Relaxed structures: HfTiS4

In a sheet of HfTiS4, every Ti atom was replaced by Zr or Mo. Each began in the structure of HfTiS4, and the atoms and the in-plane lattice relaxed within its symmetry.

A sheet of HfTiS4, relaxed in PBE (Quantum ESPRESSO):
6
Lattice="3.5418 0 0 0 6.1318 0 0 0 15.9169" pbc="T T F"
S 0 2.109 6.549
S 1.771 5.043 6.509
Hf 0 0 7.958
Ti 1.771 3.066 7.958
S 1.771 1.089 9.408
S 0 4.022 9.368

A sheet of HfMoS4, spin-polarized, unstable to distortion according to a learned potential, relaxed in PBE (Quantum ESPRESSO):
6
Lattice="3.4175 0 0 0 5.9624 0 0 0 15.9515" pbc="T T F"
S 1.709 4.911 6.447
S 0 2.052 6.482
Hf 0 0 7.976
Mo 1.709 2.981 7.976
S 1.709 1.051 9.504
S 0 3.911 9.469

A sheet of HfMoS4, spin-polarized, unstable to distortion according to a learned potential, relaxed in r2SCAN (VASP) (doubtful):
6
Lattice="3.482 0 0 0 6.0947 0 0 0 15.9515" pbc="T T F"
S 0 2.079 6.524
S 1.741 5.038 6.505
Hf 0 0 7.976
Mo 1.741 3.047 7.976
S 1.741 1.057 9.447
S 0 4.016 9.427

A sheet of HfZrS4, held on the lattice of HfTiS4, relaxed in PBE (Quantum ESPRESSO):
6
Lattice="3.5454 0 0 0 6.1303 0 0 0 15.9169" pbc="T T F"
S 0 2.031 6.453
S 1.773 5.123 6.458
Hf 0 0 7.958
Zr 1.773 3.065 7.958
S 1.773 1.007 9.459
S 0 4.099 9.464

A sheet of HfZrS4, held on the lattice of HfTiS4, relaxed in r2SCAN (VASP):
6
Lattice="3.5399 0 0 0 6.1231 0 0 0 15.9169" pbc="T T F"
S 0 2.023 6.465
S 1.77 5.122 6.474
Hf 0 0 7.958
Zr 1.77 3.062 7.958
S 1.77 1.001 9.443
S 0 4.1 9.452
